Relaxed structures: Sc3Hf2NbN6

Films of Sc3Hf2NbN6 with (010) faces were cut to different thicknesses. Each has the bulk's composition, and bare surfaces. Indices refer to the conventional cell of the ordered crystal (C2/m). On the hexagonal axes of the simpler crystal in which Nb and Hf aren't told apart, (010) is of the type {11-20}. The in-plane lattice was held at the bulk's, and all atoms relaxed.

Sc3Hf2NbN6 (C2/m), relaxed in PBEsol:
{"group": "C2/m", "cell": {"a": 5.446, "b": 9.433, "c": 5.476, "beta": 109.35}, "sites": [["Hf", "4h", 0, 0.1672, 0.5], ["N", "4i", 0.2473, 0, 0.749], ["N", "8j", 0.25, 0.1677, 0.253], ["Nb", "2d", 0, 0.5, 0.5], ["Sc", "2a", 0, 0, 0], ["Sc", "4g", 0, 0.3338, 0]]}

The (010) surface of Sc3Hf2NbN6 (C2/m), 4.7 Å film, relaxed in r2SCAN:
12
Lattice="5.5122 -0.0016 0 -1.8184 5.1735 0 0 0 16.1639" pbc="T T F"
Sc 0 0 6.575
N 3.607 1.285 6.608
Hf 1.847 2.586 6.571
N 0.087 3.886 6.608
Nb 2.756 -0.001 8.082
N 0.971 1.309 8.082
Sc -0.909 2.587 8.082
N 2.723 3.863 8.082
Sc 0 0 9.589
N 3.607 1.285 9.556
Hf 1.847 2.586 9.593
N 0.087 3.886 9.556

The (010) surface of Sc3Hf2NbN6 (C2/m), 4.7 Å film, relaxed in PBEsol:
12
Lattice="5.4756 0 0 -1.8048 5.1384 0 0 0 16.1639" pbc="T T F"
Sc 0 0 6.602
N 3.59 1.275 6.594
Hf 1.835 2.569 6.596
N 0.081 3.863 6.594
Nb 2.738 0 8.082
N 0.956 1.297 8.082
Sc -0.902 2.569 8.082
N 2.715 3.842 8.082
Sc 0 0 9.562
N 3.59 1.275 9.57
Hf 1.835 2.569 9.568
N 0.081 3.863 9.57

The (010) surface of Sc3Hf2NbN6 (C2/m), 9.4 Å film, relaxed in r2SCAN:
24
Lattice="5.5122 -0.0016 0 -1.8184 5.1735 0 0 0 20.8805" pbc="T T F"
Sc 0 0 6.574
N 3.623 1.291 6.593
Hf 1.847 2.586 6.602
N 0.071 3.881 6.593
Nb 2.756 -0.001 7.942
N 0.947 1.312 8.014
Sc -0.909 2.587 8.018
N 2.747 3.86 8.014
Sc 0 0 9.645
N 3.653 1.292 9.663
Hf 1.847 2.586 9.669
N 0.04 3.88 9.663
Hf 2.756 -0.001 11.212
N 0.949 1.293 11.217
Sc -0.909 2.587 11.235
N 2.744 3.878 11.217
Sc 0 0 12.862
N 3.656 1.273 12.866
Nb 1.847 2.586 12.939
N 0.038 3.899 12.866
Hf 2.756 -0.001 14.279
N 0.98 1.294 14.287
Sc -0.909 2.587 14.306
N 2.714 3.878 14.287

The (010) surface of Sc3Hf2NbN6 (C2/m), 9.4 Å film, relaxed in PBEsol:
24
Lattice="5.4756 0 0 -1.8048 5.1384 0 0 0 20.8805" pbc="T T F"
Sc 0 0 6.611
N 3.599 1.278 6.605
Hf 1.835 2.569 6.632
N 0.071 3.86 6.605
Nb 2.738 0 7.982
N 0.939 1.296 8.034
Sc -0.902 2.569 8.041
N 2.732 3.842 8.034
Sc 0 0 9.655
N 3.637 1.282 9.658
Hf 1.835 2.569 9.672
N 0.034 3.857 9.658
Hf 2.738 0 11.209
N 0.936 1.287 11.223
Sc -0.902 2.569 11.226
N 2.734 3.851 11.223
Sc 0 0 12.84
N 3.634 1.273 12.847
N 0.037 3.865 12.847
Nb 1.835 2.569 12.899
Hf 2.738 0 14.249
N 0.974 1.291 14.275
Sc -0.902 2.569 14.27
N 2.697 3.847 14.275

The (010) surface of Sc3Hf2NbN6 (C2/m), 14.1 Å film, relaxed in r2SCAN:
36
Lattice="5.5122 -0.0016 0 -1.8184 5.1735 0 0 0 25.5972" pbc="T T F"
Sc 0 0 6.567
N 3.629 1.293 6.58
Hf 1.847 2.586 6.602
N 0.065 3.879 6.58
Nb 2.756 -0.001 7.891
N 0.946 1.309 7.997
Sc -0.909 2.587 7.999
N 2.748 3.863 7.997
Sc 0 0 9.631
N 3.647 1.29 9.66
Hf 1.847 2.586 9.659
N 0.046 3.882 9.66
Hf 2.756 -0.001 11.21
N 0.937 1.287 11.201
Sc -0.909 2.587 11.228
N 2.756 3.884 11.201
Sc 0 0 12.799
N 3.685 1.26 12.799
Nb 1.847 2.586 12.799
N 0.009 3.912 12.799
Hf 2.756 -0.001 14.388
N 0.937 1.287 14.397
Sc -0.909 2.587 14.37
N 2.756 3.884 14.397
N 3.647 1.29 15.938
Hf 1.847 2.586 15.939
N 0.046 3.882 15.938
Sc 0 0 15.966
N 0.946 1.309 17.6
Sc -0.909 2.587 17.599
N 2.748 3.863 17.6
Nb 2.756 -0.001 17.706
Sc 0 0 19.03
N 3.629 1.293 19.017
Hf 1.847 2.586 18.995
N 0.065 3.879 19.017

The (010) surface of Sc3Hf2NbN6 (C2/m), 14.1 Å film, relaxed in PBEsol:
36
Lattice="5.4756 0 0 -1.8048 5.1384 0 0 0 25.5972" pbc="T T F"
Sc 0 0 6.619
N 3.604 1.28 6.611
Hf 1.835 2.569 6.642
N 0.067 3.859 6.611
Nb 2.738 0 7.955
N 0.937 1.292 8.033
Sc -0.902 2.569 8.038
N 2.733 3.846 8.033
Sc 0 0 9.656
N 3.632 1.28 9.671
Hf 1.835 2.569 9.672
N 0.039 3.859 9.671
Hf 2.738 0 11.219
N 0.929 1.285 11.226
Sc -0.902 2.569 11.234
N 2.742 3.854 11.226
Sc 0 0 12.799
N 3.655 1.266 12.799
Nb 1.835 2.569 12.799
N 0.016 3.873 12.799
Hf 2.738 0 14.378
N 0.929 1.285 14.372
Sc -0.902 2.569 14.363
N 2.742 3.854 14.372
Sc 0 0 15.941
N 3.632 1.28 15.926
Hf 1.835 2.569 15.925
N 0.039 3.859 15.926
Nb 2.738 0 17.642
N 0.937 1.292 17.564
Sc -0.902 2.569 17.559
N 2.733 3.846 17.564
Sc 0 0 18.978
N 3.604 1.28 18.987
Hf 1.835 2.569 18.955
N 0.067 3.859 18.987
